Relaxed structures: Ti2Pd2GaBi

One point defect at a time was put into Ti2Pd2GaBi: Ti-on-Pd antisite; Ti-on-Bi antisite; Pd-on-Bi antisite. The perfect cell has 24 atoms. Its lattice was held, and the atoms relaxed.

A neutral Ti-on-Pd antisite in Ti2Pd2GaBi (I-42d), 24-atom cell, spin-polarized, relaxed in r2SCAN:
24
Lattice="-3.0726 3.0726 -6.1019 3.0726 -3.0726 -6.1019 -6.1452 -6.1452 0" pbc="T T T"
Ti -0.03 -0.055 -9.255
Ti -3.005 -3.04 -9.11
Bi -3.088 0.005 -9.125
Ti -4.615 -4.518 -7.64
Pd -1.505 -1.635 -7.613
Ti -6.201 -3.051 -6.164
Ti 0.016 -3.072 -6.161
Bi -6.131 -6.135 -6.081
Ga -3.068 -3.069 -6.128
Ti -3.054 -6.178 -6
Ti -3.065 -0.003 -6.009
Pd -4.513 -7.706 -4.562
Pd -1.63 -4.584 -4.59
Pd -4.465 -1.516 -4.582
Pd -1.67 1.511 -4.57
Bi -6.148 -3.058 -3.078
Ti -3.08 -3.076 -3.15
Ga -3.08 -6.121 -3.043
Ga -3.06 -0.018 -3.028
Ti -0.02 -0.002 -2.966
Pd -4.642 -4.704 -1.542
Pd -1.539 -1.421 -1.516
Bi -3.069 -3.072 -0.018
Ga -0.007 -0.006 -0.007

A neutral Ti-on-Pd antisite in Ti2Pd2GaBi (I-42d), 24-atom cell, spin-polarized, relaxed in PBEsol:
24
Lattice="-3.0533 3.0533 -6.0615 3.0533 -3.0533 -6.0615 -6.1066 -6.1066 0" pbc="T T T"
Ti -0.026 -0.051 -9.18
Bi -3.071 -6.08 -9.112
Ti -2.956 -3.025 -9.066
Bi -3.064 0 -9.06
Ti -4.586 -4.461 -7.597
Pd -1.49 -1.627 -7.554
Bi -6.079 -6.08 -6.056
Ga -3.039 -3.066 -6.083
Ti 0.019 -3.06 -6.102
Ga 3.043 -3.056 -6.067
Ti -6.18 -3.033 -6.116
Ti -3.044 -6.131 -5.979
Ti -3.041 -0.001 -5.977
Pd -4.434 -1.517 -4.558
Pd -4.493 -7.655 -4.536
Pd -1.615 -4.567 -4.547
Pd -1.658 1.502 -4.542
Ti -3.062 -3.06 -3.115
Ga -3.077 -6.087 -3.021
Ga -3.036 -0.021 -3.008
Ti -0.026 -0.002 -2.963
Pd -4.621 -4.668 -1.534
Pd -1.53 -1.42 -1.502
Bi -3.052 -3.061 -0.015

A neutral Ti-on-Pd antisite in Ti2Pd2GaBi (I-42d), 24-atom cell, spin-polarized, relaxed in r2SCAN+D3(BJ):
24
Lattice="-3.0554 3.0554 -6.067 3.0554 -3.0554 -6.067 -6.1107 -6.1107 0" pbc="T T T"
Ti -0.027 -0.051 -9.195
Ti -2.992 -3.025 -9.061
Bi -3.069 0.004 -9.073
Ti -4.589 -4.489 -7.595
Pd -1.498 -1.626 -7.568
Ga -3.051 -3.052 -6.091
Ti 0.016 -3.055 -6.121
Ti -6.164 -3.036 -6.125
Bi -6.096 -6.1 -6.048
Ti -3.039 -6.141 -5.974
Ti -3.049 -0.003 -5.979
Pd -1.621 -4.558 -4.564
Pd -4.442 -1.508 -4.556
Pd -4.488 -7.661 -4.536
Pd -1.66 1.502 -4.544
Ti -3.062 -3.059 -3.126
Bi -6.115 -3.041 -3.058
Ga -3.06 -6.089 -3.028
Ga -3.044 -0.018 -3.01
Ti -0.02 -0.003 -2.954
Pd -4.614 -4.678 -1.535
Pd -1.53 -1.414 -1.507
Bi -3.053 -3.057 -0.017
Ga -0.006 -0.006 -0.006

A neutral Ti-on-Bi antisite in Ti2Pd2GaBi (I-42d), 24-atom cell, relaxed in r2SCAN:
24
Lattice="-3.0726 3.0726 -6.1019 3.0726 -3.0726 -6.1019 -6.1452 -6.1452 0" pbc="T T T"
Ti -0.018 -0.006 -9.238
Ga -6.145 -3.073 -9.144
Ti -3.081 -3.061 -9.069
Bi -3.073 0 -9.142
Pd -4.506 -4.629 -7.743
Pd -1.545 -1.651 -7.597
Ti -6.145 -3.073 -6.202
Ti 0 -3.073 -6.178
Bi -6.151 -6.11 -6.102
Ga -9.18 -3.064 -6.1
Ga -3.111 -3.081 -6.1
Bi -6.14 -0.035 -6.102
Ti -3.073 -6.145 -6.026
Ti -3.073 0 -6.001
Pd -4.504 -7.686 -4.592
Pd -1.641 -4.604 -4.592
Pd -7.669 -4.498 -4.476
Pd -4.622 -1.647 -4.476
Ti -6.145 -3.073 -3.059
Ti -3.055 -3.066 -3.136
Ga -3.073 0 -3.059
Ti 0.008 -0.011 -2.967
Pd -4.712 -4.589 -1.641
Pd -1.528 -1.421 -1.496

A neutral Ti-on-Bi antisite in Ti2Pd2GaBi (I-42d), 24-atom cell, relaxed in PBEsol:
24
Lattice="-3.0533 3.0533 -6.0615 3.0533 -3.0533 -6.0615 -6.1066 -6.1066 0" pbc="T T T"
Ti -0.019 -0.005 -9.166
Ga -6.107 -3.053 -9.089
Bi -3.053 0 -9.081
Ti -3.062 -3.038 -9.019
Pd -4.48 -4.596 -7.693
Pd -1.536 -1.637 -7.545
Ti -6.107 -3.053 -6.16
Bi -6.111 -6.073 -6.062
Ga -3.091 -3.063 -6.061
Ti 0 -3.053 -6.126
Ga -9.122 -3.044 -6.061
Bi -6.102 -0.034 -6.062
Ti -3.053 -6.107 -6
Ti -3.053 0 -5.96
Pd -4.477 -7.638 -4.562
Pd -1.629 -4.575 -4.562
Pd -7.622 -4.472 -4.446
Pd -4.591 -1.634 -4.446
Ti -3.034 -3.048 -3.105
Ti -6.107 -3.053 -3.042
Ga -3.053 0 -3.031
Ti 0.008 -0.015 -2.958
Pd -4.679 -4.563 -1.632
Pd -1.517 -1.417 -1.484

A neutral Ti-on-Bi antisite in Ti2Pd2GaBi (I-42d), 24-atom cell, relaxed in r2SCAN+D3(BJ):
24
Lattice="-3.0554 3.0554 -6.067 3.0554 -3.0554 -6.067 -6.1107 -6.1107 0" pbc="T T T"
Ti -0.02 -0.007 -9.18
Ga -6.111 -3.055 -9.092
Bi -3.055 0 -9.088
Ti -3.063 -3.042 -9.022
Pd -4.481 -4.602 -7.699
Pd -1.536 -1.642 -7.553
Ti -6.111 -3.055 -6.17
Bi -6.116 -6.075 -6.067
Ga -3.095 -3.064 -6.065
Ti 0 -3.055 -6.137
Ga -9.126 -3.047 -6.065
Bi -6.106 -0.036 -6.067
Ti -3.055 -6.111 -5.994
Ti -3.055 0 -5.966
Pd -4.48 -7.643 -4.566
Pd -1.631 -4.578 -4.566
Pd -7.627 -4.475 -4.451
Pd -4.595 -1.636 -4.451
Ti -3.035 -3.048 -3.113
Ti -6.111 -3.055 -3.044
Ga -3.055 0 -3.042
Ti 0.007 -0.014 -2.955
Pd -4.685 -4.564 -1.632
Pd -1.519 -1.414 -1.486

A neutral Pd-on-Bi antisite in Ti2Pd2GaBi (I-42d), 24-atom cell, relaxed in r2SCAN:
24
Lattice="-3.0726 3.0726 -6.1019 3.0726 -3.0726 -6.1019 -6.1452 -6.1452 0" pbc="T T T"
Ti -6.099 -6.105 -9.234
Ti -3.045 -3.147 -9.072
Ga 0 -3.073 -9.126
Pd -4.606 -4.5 -7.638
Pd -1.546 -1.656 -7.626
Ti -6.145 -3.073 -6.152
Ti 0 -3.073 -6.179
Ga -3.084 -9.197 -6.101
Ti -3.073 -6.145 -6.073
Ga -3.061 -3.093 -6.101
Bi -6.141 0.001 -6.101
Bi -0.004 -0.001 -6.101
Ti -3.073 0 -5.999
Pd -4.496 -7.673 -4.58
Pd -1.649 -4.617 -4.58
Pd -4.491 -1.558 -4.562
Pd -1.654 1.558 -4.562
Ga -3.073 -6.145 -3.077
Pd -6.145 -3.073 -3.059
Ti -3.119 -3.113 -3.132
Bi 0 -3.073 -3.054
Ti -6.172 -6.071 -2.97
Pd -4.612 -4.717 -1.537
Pd -1.526 -1.417 -1.524

A neutral Pd-on-Bi antisite in Ti2Pd2GaBi (I-42d), 24-atom cell, relaxed in PBEsol:
24
Lattice="-3.0533 3.0533 -6.0615 3.0533 -3.0533 -6.0615 -6.1066 -6.1066 0" pbc="T T T"
Ti -6.043 -6.061 -9.165
Pd -3.053 -6.107 -9.077
Ga 0 -3.053 -9.065
Ti -3.034 -3.132 -9.025
Pd -4.589 -4.455 -7.578
Pd -1.537 -1.64 -7.582
Ti -3.053 -6.107 -6.074
Ti -6.107 -3.053 -6.05
Ga -3.041 -3.064 -6.061
Ti 0 -3.053 -6.134
Ga 3.041 -3.042 -6.061
Bi -0.004 -0.003 -6.064
Ti -3.053 0 -5.977
Pd -4.465 -7.625 -4.557
Pd -1.641 -4.588 -4.557
Pd -4.465 -1.54 -4.528
Pd -1.641 1.54 -4.528
Ga -3.053 -6.107 -3.06
Ti -3.117 -3.099 -3.104
Ti -6.126 -6.028 -2.963
Bi 0 -3.053 -3.043
Pd -4.571 -4.705 -1.517
Pd -1.516 -1.413 -1.52
Bi -3.049 -3.05 -0.002

A neutral Pd-on-Bi antisite in Ti2Pd2GaBi (I-42d), 24-atom cell, relaxed in r2SCAN+D3(BJ):
24
Lattice="-3.0554 3.0554 -6.067 3.0554 -3.0554 -6.067 -6.1107 -6.1107 0" pbc="T T T"
Ti -6.064 -6.071 -9.175
Ga 0 -3.055 -9.075
Ti -3.03 -3.127 -9.026
Pd -4.581 -4.473 -7.594
Pd -1.538 -1.644 -7.583
Ga -3.067 -9.147 -6.067
Ti -6.111 -3.055 -6.105
Ga -3.044 -3.074 -6.067
Ti 0 -3.055 -6.141
Bi -6.107 0 -6.067
Bi -0.004 0 -6.067
Ti -3.055 -6.111 -6.047
Ti -3.055 0 -5.97
Pd -4.472 -7.63 -4.555
Pd -1.639 -4.592 -4.555
Pd -4.467 -1.549 -4.535
Pd -1.644 1.549 -4.535
Ga -3.055 -6.111 -3.059
Ti -3.102 -3.095 -3.109
Ti -6.136 -6.039 -2.959
Pd -6.111 -3.055 -3.038
Bi 0 -3.055 -3.038
Pd -4.585 -4.693 -1.527
Pd -1.518 -1.412 -1.517
